Relaxed structures: Ti4C3N

Biaxial strain was applied to Ti4C3N in the (0001) plane. Positive strain is tensile. Indices refer to the conventional cell of the ordered crystal (R-3m). On the cubic axes of the simpler crystal in which C and N aren't told apart, (0001) is of the type {111}. The atoms and the rest of the lattice relaxed, so that the only stress is the imposed one.

Ti4C3N (R-3m), +0.75% biaxial strain in the (0001) plane, relaxed in PBE (Quantum ESPRESSO):
{"group": "R-3m", "cell": {"a": 3.073, "c": 29.742}, "sites": [["C", "3b", 0, 0, 0.5], ["C", "6c", 0, 0, 0.2512], ["N", "3a", 0, 0, 0], ["Ti", "6c", 0, 0, 0.1254], ["Ti", "6c", 0, 0, 0.3758]]}

Ti4C3N (R-3m), +1.5% biaxial strain in the (0001) plane, relaxed in PBE (Quantum ESPRESSO):
{"group": "R-3m", "cell": {"a": 3.096, "c": 29.637}, "sites": [["C", "3b", 0, 0, 0.5], ["C", "6c", 0, 0, 0.2512], ["N", "3a", 0, 0, 0], ["Ti", "6c", 0, 0, 0.1254], ["Ti", "6c", 0, 0, 0.3759]]}

Ti4C3N (R-3m), +1.5% biaxial strain in the (0001) plane, other dimensions held, relaxed in PBE (Quantum ESPRESSO):
{"group": "R-3m", "cell": {"a": 3.096, "c": 29.85}, "sites": [["C", "3b", 0, 0, 0.5], ["C", "6c", 0, 0, 0.2512], ["N", "3a", 0, 0, 0], ["Ti", "6c", 0, 0, 0.1254], ["Ti", "6c", 0, 0, 0.3759]]}
